Tetragonal Ti3MoC2N2 from first principles

Ti3MoC2N2 was derived from Ti3VC2N2 (P4mm; itself made from TiN by substitution) by replacing V by Mo.

Method
We optimised the atoms and lattice with plane-wave r2SCAN in our DFT code, keeping the symmetry. We then ran the hybrid HSE06 (our DFT code) on the result. For comparison we relaxed it with PBEsol (our DFT code) and the machine-learned potential PET-OMAD-S.

Computing times, on virtual CPUs of a shared AMD EPYC server
Method | k-points | One run
r2SCAN (our DFT code) | 12×12×4 | 40 s on 1 CPU
PBEsol (our DFT code) | 12×12×4 | 32 s on 1 CPU
SCAN (VASP) | 12×12×4 | not given
MS1 (VASP) | 12×12×4 | not given
HSE06 (our DFT code) | 10×10×3 | 87 s on 2 CPUs
HISS (our DFT code) | 10×10×3 | 92 s on 2 CPUs
PET-OMAD-S | n/a | under 1 s on 1 CPU
One run is the wall time to compute the 8-atom cell from scratch, at fixed geometry with those k-points, plus any analysis of its bands, orbitals and charges, which differs between methods.

The formation energy's elemental references include diamond-cubic C. HSE06 tends to make a metal's bands too wide and its moments too large, so a GGA is often nearer to measurement. The density of states is a broadened average over interpolated bands, and can be 20% or more from the value at the Fermi level itself.

Structure
The crystal is tetragonal, P4mm (No. 99), with a = 3.031 Å, c = 8.591 Å. Its sites are C 1a (0, 0, 0.249), 1b (1/2, 1/2, 0.503); N 1a (0, 0, 0.752), 1b (1/2, 1/2, 0.992); Ti 1a (0, 0, 0.001), 1a (0, 0, 0.501), 1b (1/2, 1/2, 0.745); Mo 1b (1/2, 1/2, 0.257).

Properties
Property | r2SCAN | HSE06 | PBEsol | PET-OMAD-S
Formation energy (eV/atom) | −1.237 | n/a | −1.198 | −1.212
Volume per atom (Å³) | 9.87 | n/a | 9.66 | 9.68
Bulk modulus (GPa) | n/a | n/a | 305 | 267
Density of states at E_F (states/eV per atom) | 0.42 | 0.34 | 0.42 | n/a
Shear modulus (GPa) | n/a | n/a | 200 | 155
Debye temperature from elasticity (K) | n/a | n/a | 876 | 773
Highest phonon at Γ (cm⁻¹) | n/a | n/a | 653 | 672

It has no band gap in r2SCAN, and the states at the Fermi level are mainly Ti d and Mo d. It has none in HSE06 or HISS either.

Stability
At 0 K, PBEsol finds no imaginary vibration at the zone centre, though PET-OMAD-S finds it unstable, with imaginary vibration in a supercell of 32 atoms (down to 126i cm⁻¹).